Relaxed structures: Si5C4Ge

A uniaxial stress strained Si5C4Ge along [010]. Positive strain is tensile. Indices refer to the conventional cell of the ordered crystal (Imm2). The atoms and the rest of the lattice relaxed, so that the only stress is the imposed one.

Si5C4Ge (Imm2), relaxed in PBEsol (GPAW):
{"group": "Imm2", "cell": {"a": 3.13, "b": 16.552, "c": 4.6}, "sites": [["C", "4d", 0, 0.1115, 0.0038], ["C", "4d", 0, 0.2928, 0.0067], ["Ge", "2b", 0, 0.5, 0.0137], ["Si", "2a", 0, 0, 0.1409], ["Si", "4d", 0, 0.2015, 0.2655], ["Si", "4d", 0, 0.38, 0.2717]]}

Si5C4Ge (Imm2), -1% uniaxial strain along [010], relaxed in r2SCAN (VASP):
{"group": "Imm2", "cell": {"a": 3.158, "b": 16.265, "c": 4.615}, "sites": [["C", "4d", 0, 0.1104, 0.0009], ["C", "4d", 0, 0.2933, 0.0054], ["Ge", "2b", 0, 0.5, 0.0087], ["Si", "2a", 0, 0, 0.1557], ["Si", "4d", 0, 0.2011, 0.2646], ["Si", "4d", 0, 0.3813, 0.2719]]}

Si5C4Ge (Imm2), -1% uniaxial strain along [010], relaxed in PBEsol (GPAW):
{"group": "Imm2", "cell": {"a": 3.141, "b": 16.384, "c": 4.618}, "sites": [["C", "4d", 0, 0.1111, 0.0026], ["C", "4d", 0, 0.2928, 0.0059], ["Ge", "2b", 0, 0.5, 0.0113], ["Si", "2a", 0, 0, 0.1453], ["Si", "4d", 0, 0.2013, 0.2657], ["Si", "4d", 0, 0.3803, 0.2724]]}

Si5C4Ge (Imm2), -2% uniaxial strain along [010], relaxed in r2SCAN (VASP):
{"group": "Imm2", "cell": {"a": 3.159, "b": 16.1, "c": 4.633}, "sites": [["C", "4d", 0, 0.1102, 0.0004], ["C", "4d", 0, 0.2934, 0.005], ["Ge", "2b", 0, 0.5, 0.0074], ["Si", "2a", 0, 0, 0.157], ["Si", "4d", 0, 0.201, 0.2649], ["Si", "4d", 0, 0.3814, 0.2725]]}

Si5C4Ge (Imm2), -2% uniaxial strain along [010], relaxed in PBEsol (GPAW):
{"group": "Imm2", "cell": {"a": 3.149, "b": 16.218, "c": 4.635}, "sites": [["C", "4d", 0, 0.1108, 0.0017], ["C", "4d", 0, 0.2929, 0.0052], ["Ge", "2b", 0, 0.5, 0.0094], ["Si", "2a", 0, 0, 0.1486], ["Si", "4d", 0, 0.2011, 0.266], ["Si", "4d", 0, 0.3804, 0.2731]]}

Si5C4Ge (Imm2), -3% uniaxial strain along [010], relaxed in r2SCAN (VASP):
{"group": "Imm2", "cell": {"a": 3.16, "b": 15.936, "c": 4.65}, "sites": [["C", "4d", 0, 0.1101, 0.9998], ["C", "4d", 0, 0.2934, 0.0045], ["Ge", "2b", 0, 0.5, 0.0061], ["Si", "2a", 0, 0, 0.1583], ["Si", "4d", 0, 0.2009, 0.2653], ["Si", "4d", 0, 0.3815, 0.2732]]}

Si5C4Ge (Imm2), -3% uniaxial strain along [010], relaxed in PBEsol (GPAW):
{"group": "Imm2", "cell": {"a": 3.153, "b": 16.053, "c": 4.652}, "sites": [["C", "4d", 0, 0.1107, 0.0008], ["C", "4d", 0, 0.2929, 0.0045], ["Ge", "2b", 0, 0.5, 0.0079], ["Si", "2a", 0, 0, 0.151], ["Si", "4d", 0, 0.2009, 0.2663], ["Si", "4d", 0, 0.3806, 0.2738]]}

Si5C4Ge (Imm2), -3% uniaxial strain along [010], other dimensions held, relaxed in r2SCAN (VASP):
{"group": "Imm2", "cell": {"a": 3.156, "b": 15.936, "c": 4.596}, "sites": [["C", "4d", 0, 0.1102, 0.0001], ["C", "4d", 0, 0.2933, 0.0043], ["Ge", "2b", 0, 0.5, 0.0068], ["Si", "2a", 0, 0, 0.1571], ["Si", "4d", 0, 0.2009, 0.2655], ["Si", "4d", 0, 0.3814, 0.2732]]}

Si5C4Ge (Imm2), -3% uniaxial strain along [010], other dimensions held, relaxed in PBEsol (GPAW):
{"group": "Imm2", "cell": {"a": 3.132, "b": 16.053, "c": 4.602}, "sites": [["C", "4d", 0, 0.1108, 0.0016], ["C", "4d", 0, 0.2928, 0.0046], ["Ge", "2b", 0, 0.5, 0.0092], ["Si", "2a", 0, 0, 0.148], ["Si", "4d", 0, 0.201, 0.2666], ["Si", "4d", 0, 0.3803, 0.2736]]}
